Monoclinic Li4Ti5Mn3O16 from first principles

The starting structure is Materials Project mp-777417.

VASP relaxed the atoms and the lattice in PBE+U, with PBE PAW potentials (Li_sv, O, Ti_pv, Mn_pv), a 520 eV cutoff, Gaussian smearing of 0.05 eV, U = 3.9 eV on Mn d and 5×5×3 k-points along the computed cell's own vectors. r2SCAN was run once at that geometry, with no U, from the same starting spins. The spins are collinear and spin–orbit coupling is left out, so no moment has an orbital part. An atom's moment is the part within a sphere round it, so the atoms' moments needn't add up to the cell's. In a test, such moments on V to Ni lay typically 0.2 to 0.4 μB from measured ordered moments. In a test, a search of spin orders like the one below ended with antiparallel spins for three in four known antiferromagnets, and with parallel ones for seven in eight ferromagnets.

Computing times, on virtual CPUs of a shared server
Method | k-points | Work | Runs | Total CPU time
PBE+U (VASP) | 5×5×3 | 1 cell of 28 atoms, relaxed | 6 | 5.8 h
r2SCAN (VASP) | 5×5×3 | 1 cell of 28 atoms, fixed geometry | 1 | 2.9 h
A total includes any relaxation, mostly from another method's geometry, and further runs for band edges, spin states, other properties or references, whose cells and meshes can differ.

The PBE+U formation energy is against the pure elements, each relaxed by the same method but with no U on Mn. It includes the fitted corrections of Wang et al. (2021) that the Materials Project uses: −0.687 eV for each O and −1.668 eV for each Mn. In a test on known compounds, such values lay typically 0.05 eV per atom from measured enthalpies, and over 0.18 in one case of ten. It doesn't show whether the crystal is stable against other compounds.

The crystal is monoclinic (Cm). Its 28-atom cell in POSCAR format:
Li4Ti5Mn3O16
1.0
5.2953 -2.9367 -0.0049
5.2953 2.9367 -0.0049
-0.3456 0 9.652
Li O Ti Mn
4 16 5 3
Direct
0.6524 0.6524 0.8995
0.9989 0.9989 0.991
0.0076 0.0076 0.4932
0.3353 0.3353 0.4029
0.8388 0.3478 0.5911
0.5245 0.5245 0.3385
0.652 0.652 0.1045
0.0118 0.0118 0.3052
0.998 0.998 0.8013
0.3478 0.8388 0.5911
0.9666 0.5036 0.3444
0.5036 0.9666 0.3444
0.1688 0.1688 0.102
0.839 0.839 0.59
0.4642 0.0226 0.8454
0.0226 0.4642 0.8454
0.3263 0.3263 0.6104
0.6612 0.1827 0.0849
0.4684 0.4684 0.8361
0.1827 0.6612 0.0849
0.1718 0.1718 0.733
0.8458 0.3517 0.2223
0.6635 0.6635 0.5002
0.3517 0.8458 0.2223
0.3395 0.3395 0.9976
0.8356 0.8356 0.2071
0.6573 0.1639 0.7094
0.1639 0.6573 0.7094

Spin moments in μB, in the same order of atoms:
PBE+U: 0.00 0.00 0.00 0.00 0.03 0.00 0.03 0.01 0.00 −0.03 0.02 0.02 0.00 0.00 0.03 −0.03 0.00 0.01 0.00 0.00 0.00 0.03 0.01 0.03 0.09 4.54 3.84 −3.83
r2SCAN: 0.00 0.00 0.00 0.00 0.04 0.00 0.04 0.02 0.00 −0.04 0.03 0.03 0.00 0.00 0.05 −0.05 0.00 0.02 0.00 0.01 0.00 0.04 0.01 0.04 0.13 4.40 3.71 −3.69

Net spin moment of the 28-atom cell: PBE+U gives 5.00 μB, r2SCAN gives 4.99 μB
Formation energy: PBE+U gives −2.893 eV/atom
Volume: PBE+U gives 10.72 Å³ per atom

In PBE+U the state given has antiparallel spins that don't cancel, and a gap at the computed k-points. Its spins started with sizes of 5 μB on Mn. The crystal was first relaxed from a start with parallel spins, and two other patterns of signs were then tried at that geometry. The lower lay 18 meV per atom of Mn below the first state, so it was relaxed in its turn and is the one given. The first had parallel spins, with a net moment of 13.00 μB for this cell. An order that wasn't tried may lie lower. The relaxation kept the symmetry of the atoms and their starting spins. Any distortions of under 0.02 Å were then averaged out.